Y4HfRh5 (P4/mmm)

The starting structure is a calculated one from the Alexandria database (agm003640470).

The geometry is from r2SCAN (VASP, 450 eV cutoff) under symmetry constraints. Values from PBEsol (VASP) and the machine-learned potential PET-OMat-S follow a separate relaxation.

Computing times, on virtual CPUs of a shared Intel Xeon server
Method | k-points | One run
r2SCAN (VASP) | 9×9×2 | not given
r2SCAN (GPAW) | 9×9×2 | 2.7 min on 8 CPUs
PBEsol (VASP) | 9×9×2 | not given
HLE17 (VASP) | 9×9×2 | not given
PET-OMat-S | n/a | under 1 s on 1 CPU
One run is the wall time to compute the 10-atom cell from scratch, at fixed geometry with those k-points, plus any analysis of its bands, orbitals and charges, which differs between methods.

The density of states is a broadened average over interpolated bands, and can be 20% or more from the value at the Fermi level itself. The k-mesh alone can make changes of about 3% in the density of states, so its trend here is hardly resolved.

Property | Method and value
Formation energy (eV/atom) | r2SCAN gives −0.917, PBEsol gives −0.826, PET-OMat-S gives −0.848
Volume per atom (Å³) | r2SCAN gives 19.38, PBEsol gives 18.83, PET-OMat-S gives 19.64
Bulk modulus (GPa) | PET-OMat-S gives 117
Density of states at E_F (states/eV per atom) | r2SCAN gives 0.47, PBEsol gives 0.49

It has no band gap in r2SCAN.

At 0 K, PET-OMat-S finds no imaginary vibration in a supercell of 40 atoms.

{"space_group": "P4/mmm (No. 123)", "abc_angstrom": [3.337, 3.337, 17.401], "angles": [90, 90, 90], "sites": [["Y", "2g", 0, 0, 0.1978], ["Y", "2g", 0, 0, 0.3991], ["Rh", "1d", 0.5, 0.5, 0.5], ["Rh", "2h", 0.5, 0.5, 0.0862], ["Rh", "2h", 0.5, 0.5, 0.2962], ["Hf", "1a", 0, 0, 0]]}